Relaxed structures: Mg6Zr3Sc5

The Sc and Zr atoms of Mg6Zr3Sc5 were arranged in different patterns on the sites that they share. All patterns used one cell of 14 atoms with 8 of these sites, and the atoms and the lattice relaxed.

Mg6Zr3Sc5 (Amm2), Amm2 order with 62% unlike pairs, relaxed in r2SCAN (VASP):
{"group": "Amm2", "cell": {"a": 4.578, "b": 4.598, "c": 31.051}, "sites": [["Mg", "2a", 0, 0, 0.2841], ["Mg", "2a", 0, 0, 0.7153], ["Mg", "2a", 0, 0, 0], ["Mg", "2b", 0.5, 0, 0.2153], ["Mg", "2b", 0.5, 0, 0.4999], ["Mg", "2b", 0.5, 0, 0.7835], ["Sc", "2a", 0, 0, 0.142], ["Sc", "2a", 0, 0, 0.4296], ["Sc", "2a", 0, 0, 0.8581], ["Sc", "2b", 0.5, 0, 0.0722], ["Sc", "2b", 0.5, 0, 0.3581], ["Zr", "2a", 0, 0, 0.5743], ["Zr", "2b", 0.5, 0, 0.641], ["Zr", "2b", 0.5, 0, 0.9267]]}

Mg6Zr3Sc5 (Amm2), Amm2 order with 62% unlike pairs, relaxed in PBEsol (VASP):
{"group": "Amm2", "cell": {"a": 4.518, "b": 4.533, "c": 30.954}, "sites": [["Mg", "2a", 0, 0, 0.2852], ["Mg", "2a", 0, 0, 0.7145], ["Mg", "2a", 0, 0, 0.9999], ["Mg", "2b", 0.5, 0, 0.2143], ["Mg", "2b", 0.5, 0, 0.4997], ["Mg", "2b", 0.5, 0, 0.7847], ["Sc", "2a", 0, 0, 0.1412], ["Sc", "2a", 0, 0, 0.4292], ["Sc", "2a", 0, 0, 0.8591], ["Sc", "2b", 0.5, 0, 0.0722], ["Sc", "2b", 0.5, 0, 0.3591], ["Zr", "2a", 0, 0, 0.5742], ["Zr", "2b", 0.5, 0, 0.6401], ["Zr", "2b", 0.5, 0, 0.9267]]}

Mg6Zr3Sc5 (Amm2), Amm2 order with 50% unlike pairs, relaxed in r2SCAN (VASP):
{"group": "Amm2", "cell": {"a": 4.596, "b": 4.596, "c": 30.974}, "sites": [["Mg", "2a", 0, 0, 0.0005], ["Mg", "2a", 0, 0, 0.2847], ["Mg", "2a", 0, 0, 0.7163], ["Mg", "2b", 0.5, 0, 0.2164], ["Mg", "2b", 0.5, 0, 0.5005], ["Mg", "2b", 0.5, 0, 0.7847], ["Sc", "2a", 0, 0, 0.1424], ["Sc", "2a", 0, 0, 0.4259], ["Sc", "2b", 0.5, 0, 0.071], ["Sc", "2b", 0.5, 0, 0.6424], ["Sc", "2b", 0.5, 0, 0.9257], ["Zr", "2a", 0, 0, 0.5736], ["Zr", "2a", 0, 0, 0.8572], ["Zr", "2b", 0.5, 0, 0.3572]]}

Mg6Zr3Sc5 (Amm2), Amm2 order with 50% unlike pairs, relaxed in PBEsol (VASP):
{"group": "Amm2", "cell": {"a": 4.533, "b": 4.532, "c": 30.87}, "sites": [["Mg", "2a", 0, 0, 0.2847], ["Mg", "2a", 0, 0, 0.7145], ["Mg", "2a", 0, 0, 0.9994], ["Mg", "2b", 0.5, 0, 0.2145], ["Mg", "2b", 0.5, 0, 0.4994], ["Mg", "2b", 0.5, 0, 0.7848], ["Sc", "2a", 0, 0, 0.574], ["Sc", "2a", 0, 0, 0.8586], ["Sc", "2b", 0.5, 0, 0.0742], ["Sc", "2b", 0.5, 0, 0.3586], ["Sc", "2b", 0.5, 0, 0.9287], ["Zr", "2a", 0, 0, 0.1419], ["Zr", "2a", 0, 0, 0.4263], ["Zr", "2b", 0.5, 0, 0.6419]]}

Mg6Zr3Sc5 (Amm2), Amm2 order with 25% unlike pairs, relaxed in r2SCAN (VASP):
{"group": "Amm2", "cell": {"a": 4.57, "b": 4.571, "c": 31.419}, "sites": [["Mg", "2a", 0, 0, 0.2842], ["Mg", "2a", 0, 0, 0.7173], ["Mg", "2a", 0, 0, 0.9988], ["Mg", "2b", 0.5, 0, 0.2168], ["Mg", "2b", 0.5, 0, 0.4988], ["Mg", "2b", 0.5, 0, 0.7842], ["Sc", "2a", 0, 0, 0.1448], ["Sc", "2a", 0, 0, 0.571], ["Sc", "2b", 0.5, 0, 0.071], ["Sc", "2b", 0.5, 0, 0.3573], ["Sc", "2b", 0.5, 0, 0.6447], ["Zr", "2a", 0, 0, 0.4254], ["Zr", "2a", 0, 0, 0.8586], ["Zr", "2b", 0.5, 0, 0.9254]]}

Mg6Zr3Sc5 (Amm2), Amm2 order with 25% unlike pairs, relaxed in PBEsol (VASP):
{"group": "Amm2", "cell": {"a": 4.515, "b": 4.514, "c": 31.276}, "sites": [["Mg", "2a", 0, 0, 0.0007], ["Mg", "2a", 0, 0, 0.2843], ["Mg", "2a", 0, 0, 0.7151], ["Mg", "2b", 0.5, 0, 0.2151], ["Mg", "2b", 0.5, 0, 0.5006], ["Mg", "2b", 0.5, 0, 0.7847], ["Sc", "2a", 0, 0, 0.4284], ["Sc", "2a", 0, 0, 0.8567], ["Sc", "2b", 0.5, 0, 0.3568], ["Sc", "2b", 0.5, 0, 0.6418], ["Sc", "2b", 0.5, 0, 0.9284], ["Zr", "2a", 0, 0, 0.1404], ["Zr", "2a", 0, 0, 0.5742], ["Zr", "2b", 0.5, 0, 0.0742]]}
